Monoclinic RuCo from first principles

The starting structure is that of Co (Fm-3m), with 1/2 of the Co replaced by Ru in one ordered arrangement.

The geometry is from PBEsol (420 eV cutoff) under symmetry constraints. Values from the machine-learned potential SevenNet-l3i5 follow a separate relaxation.

Computing times, on virtual CPUs of a shared Intel Xeon (Granite Rapids) server
Method | k-points | One run
PBEsol | 8×14×5 | 1.8 min on 16 CPUs
SevenNet-l3i5 | n/a | under 1 s on 1 CPU
One run is the wall time to compute the 8-atom cell from scratch, at fixed geometry with those k-points, plus any analysis of its bands, orbitals and charges, which differs between methods.

The density of states is a broadened average over interpolated bands, and can be 20% or more from the value at the Fermi level itself. Bulk RuCo was computed with parallel spins. At its relaxed geometry under PBEsol, the lower of two antiparallel starts ends within 15 meV per magnetic atom, so the true order is left open.

The crystal is monoclinic (Pm). Its primitive cell in extended XYZ format, in Å:
8
Lattice="4.4392 0 0.0007 0 2.5814 0 -1.5288 0 8.3056" pbc="T T T"
Co 2.182 1.291 6.208
Co 0.723 1.291 2.082
Co -0.064 0 6.183
Co -0.743 1.291 4.205
Ru -1.518 0 8.266
Ru 1.44 0 4.17
Ru 0.687 1.291 8.296
Ru 2.966 0 2.12

Property | PBEsol | SevenNet-l3i5
Formation energy (eV/atom) | 0.173 | 0.189
Spin moment per atom (μB) | 0.43 | n/a
Volume per atom (Å³) | 11.90 | 12.38
Bulk modulus (GPa) | n/a | 220
Density of states at E_F (states/eV per atom) | 1.34 | n/a

It has no band gap in PBEsol, and the states at the Fermi level are mainly Co d and Ru d.

At 0 K, SevenNet-l3i5 finds no imaginary vibration in a supercell of 64 atoms. In PBEsol it is unstable against its elements.